Relaxed structures: UCu2P2O10

In UCu2P2O10, one O atom in 20 (site 4 of 4) was replaced by N, Cl or Se. All runs used one cell of 30 atoms, in which the atoms and the lattice relaxed.

UCu2P2O10 (C2/m), spin-polarized, relaxed in PBEsol:
{"group": "C2/m", "cell": {"a": 14.125, "b": 5.775, "c": 5.039, "beta": 107.39}, "sites": [["Cu", "4e", 0.25, 0.25, 0], ["O", "4i", 0.0936, 0, 0.8366], ["O", "4i", 0.2146, 0.5, 0.2148], ["O", "4i", 0.2201, 0.5, 0.7251], ["O", "8j", 0.0869, 0.2802, 0.367], ["P", "4i", 0.149, 0.5, 0.4174], ["U", "2c", 0, 0, 0.5]]}

UCu2P2O10 (C2/m), spin-polarized, relaxed in r2SCAN:
{"group": "C2/m", "cell": {"a": 14.121, "b": 5.775, "c": 5.039, "beta": 107.49}, "sites": [["Cu", "4e", 0.25, 0.25, 0], ["O", "4i", 0.0932, 0, 0.8363], ["O", "4i", 0.2156, 0.5, 0.2187], ["O", "4i", 0.22, 0.5, 0.7239], ["O", "8j", 0.0876, 0.2815, 0.3665], ["P", "4i", 0.1496, 0.5, 0.4174], ["U", "2c", 0, 0, 0.5]]}

N substituting for O (site 4 of 4) in UCu2P2O10 (C2/m), 1 in 20, spin-polarized, relaxed in PBEsol:
30
Lattice="-7.0765 -2.8903 0.0623 1.4595 5.7862 -4.827 1.4628 -5.7832 -4.8223" pbc="T T T"
Cu -0.589 -1.429 -9.61
O 1.351 0.007 -8.846
O -3.439 -1.283 -7.811
P -2.647 -0.002 -7.592
U 2.185 0.006 -7.235
P -0.043 -2.899 -6.828
O 0.788 -1.646 -6.593
O 0.76 1.622 -6.584
O -2.097 -5.754 -6.115
O -2.074 0.007 -6.123
O -1.266 -2.88 -5.835
O -1.266 2.9 -5.835
O -4.064 -2.894 -5.564
Cu -2.071 -4.325 -4.79
Cu -2.053 -1.429 -4.787
Cu -2.09 1.464 -4.811
O -0.106 -0.024 -4.039
O -2.886 -5.779 -3.759
O -2.905 0.028 -3.785
O -2.043 -2.886 -3.472
O -2.07 2.906 -3.479
O -4.921 -4.531 -2.999
O -4.905 1.308 -3.029
N -4.934 -1.327 -2.905
P -4.107 0.039 -2.769
U 0.73 -0.005 -2.419
P -1.5 -2.891 -1.993
O -0.75 1.589 -1.784
O -0.703 -1.623 -1.745
O -5.524 -2.903 -0.735

N substituting for O (site 4 of 4) in UCu2P2O10 (C2/m), 1 in 20, spin-polarized, relaxed in r2SCAN:
30
Lattice="-7.0941 -2.9062 0.0789 1.4862 5.7892 -4.8205 1.4654 -5.7849 -4.8216" pbc="T T T"
O 1.372 0.019 -8.828
O -3.423 -1.294 -7.789
P -2.634 -0.018 -7.579
U 2.205 0.004 -7.225
P -0.039 -2.902 -6.815
O 0.794 -1.657 -6.586
O 0.773 1.627 -6.556
O -2.079 -5.766 -6.118
O -2.058 -0.002 -6.122
O -1.261 -2.882 -5.84
O -1.256 2.896 -5.843
O -4.061 -2.927 -5.545
Cu -2.081 -7.234 -4.783
Cu -2.076 -4.33 -4.777
Cu -2.033 -1.433 -4.778
Cu -2.068 1.457 -4.802
O -0.1 -0.018 -4.027
O -2.881 0.021 -3.755
O -2.909 -5.794 -3.747
O -2.036 -2.891 -3.454
O -2.056 2.898 -3.46
O -4.941 -4.561 -2.988
O -4.881 1.298 -3.029
N -4.924 -1.32 -2.903
P -4.081 0.043 -2.761
U 0.72 -0.015 -2.407
P -1.511 -2.898 -1.98
O -0.751 1.595 -1.76
O -0.715 -1.638 -1.726
O -5.527 -2.9 -0.726

Cl substituting for O (site 4 of 4) in UCu2P2O10 (C2/m), 1 in 20, spin-polarized, relaxed in PBEsol:
30
Lattice="-7.1868 -3.0296 0.0204 1.5331 5.8683 -4.8534 1.3775 -5.8656 -4.8982" pbc="T T T"
O 1.353 0.219 -8.95
O -3.555 -1.339 -7.726
P -2.697 -0.087 -7.569
U 2.139 0.032 -7.329
P -0.095 -2.954 -7.011
O 0.751 -1.694 -6.842
O 0.677 1.568 -6.545
O -2.42 -5.907 -6.243
O -2.051 -0.054 -6.135
O -1.252 -2.996 -5.967
O -1.4 2.907 -6.006
O -4.242 -3.256 -5.718
Cu -2.379 -7.382 -4.907
Cu -2.063 1.461 -4.891
Cu -2.196 -4.426 -4.83
Cu -1.812 -1.481 -4.815
O -0.114 -0.367 -3.971
O -3.097 -5.923 -3.789
Cl -5.044 -1.384 -3.668
O -2.703 0.096 -3.646
O -2.089 2.903 -3.558
O -2.002 -2.943 -3.512
O -4.864 1.379 -3.195
O -5.072 -4.679 -2.86
P -4.003 0.198 -2.842
U 0.573 -0.183 -2.298
P -1.619 -3.01 -1.999
O -0.623 1.64 -1.954
O -0.775 -1.782 -1.614
O -5.737 -2.933 -0.724

Cl substituting for O (site 4 of 4) in UCu2P2O10 (C2/m), 1 in 20, spin-polarized, relaxed in r2SCAN:
30
Lattice="-7.1826 -3.0398 0.0259 1.5409 5.8764 -4.8526 1.3799 -5.8842 -4.9116" pbc="T T T"
O 1.37 0.181 -8.952
O -3.419 -4.471 -8.082
O -3.546 -1.334 -7.74
P -2.681 -0.095 -7.582
U 2.146 0.025 -7.331
P -0.082 -2.981 -7.009
O 0.773 -1.735 -6.835
O 0.654 1.562 -6.563
O -2.409 -5.937 -6.266
O -2.054 -0.062 -6.149
O -1.248 -3.008 -5.99
O -1.395 2.91 -6.019
O -4.236 -3.25 -5.717
Cu -2.35 -7.408 -4.906
Cu -2.042 1.455 -4.889
Cu -2.197 -4.44 -4.839
Cu -1.842 -1.5 -4.833
O -0.107 -0.354 -3.971
O -3.082 -5.953 -3.78
Cl -5.086 -1.318 -3.681
O -2.694 0.08 -3.636
O -2.014 -2.949 -3.51
O -2.053 2.896 -3.543
O -5.048 -4.695 -2.889
P -3.98 0.21 -2.837
U 0.578 -0.195 -2.306
P -1.631 -3.02 -2.008
O -0.634 1.629 -1.921
O -0.778 -1.809 -1.622
O -5.736 -2.984 -0.727

Se substituting for O (site 4 of 4) in UCu2P2O10 (C2/m), 1 in 20, spin-polarized, relaxed in PBEsol:
30
Lattice="-7.1963 -3.0371 -0.0477 1.5042 5.8457 -4.7971 1.3286 -5.8704 -4.8794" pbc="T T T"
O 1.389 0.146 -8.905
O -3.358 -4.38 -8.031
O -3.585 -1.363 -7.666
P -2.747 -0.102 -7.531
U -5.063 -3.078 -7.321
P -0.201 -2.964 -6.966
O 0.677 -1.733 -6.799
O 0.578 1.471 -6.551
O -2.44 -5.893 -6.216
O -2.081 -0.058 -6.098
O -1.437 2.869 -5.951
O -1.388 -2.937 -5.931
O -4.309 -3.4 -5.716
Cu -2.444 -7.387 -4.952
Cu -2.291 -4.419 -4.873
Cu -1.948 -1.469 -4.768
Cu -2.078 1.44 -4.83
O -0.126 -0.404 -3.962
Se -5.245 -1.342 -3.872
O -3.105 -5.933 -3.817
O -2.675 0.05 -3.64
O -2.122 2.91 -3.552
O -2.05 -2.979 -3.532
O -5.059 -4.668 -2.891
P -4.05 0.134 -2.874
U 0.552 -0.158 -2.291
P -1.631 -3.049 -2.018
O -0.797 1.587 -1.891
O -0.771 -1.842 -1.646
O -5.735 -2.834 -0.811

Se substituting for O (site 4 of 4) in UCu2P2O10 (C2/m), 1 in 20, spin-polarized, relaxed in r2SCAN:
30
Lattice="-7.2021 -3.0233 -0.0455 1.5046 5.8244 -4.7903 1.3397 -5.8639 -4.8872" pbc="T T T"
O 1.4 0.057 -8.892
O -3.257 -4.312 -7.983
O -3.587 -1.348 -7.692
P -2.74 -0.104 -7.545
U -5.058 -3.093 -7.306
P -0.194 -2.99 -6.942
O 0.693 -1.779 -6.744
O 0.55 1.446 -6.588
O -2.413 -5.89 -6.221
O -2.106 -0.065 -6.108
O -1.427 2.859 -5.953
O -1.404 -2.942 -5.947
O -4.308 -3.364 -5.7
Cu -2.39 -7.375 -4.942
Cu -2.284 -4.418 -4.878
Cu -1.982 -1.477 -4.783
Cu -2.072 1.427 -4.824
O -0.128 -0.384 -3.978
Se -5.345 -1.2 -3.858
O -3.076 -5.928 -3.803
O -2.678 0.032 -3.624
O -2.087 -2.977 -3.538
O -2.08 2.897 -3.528
O -5.026 -4.646 -2.939
P -4.034 0.165 -2.86
U 0.57 -0.156 -2.32
P -1.641 -3.049 -2.039
O -0.844 1.545 -1.837
O -0.771 -1.857 -1.689
O -5.73 -2.86 -0.832
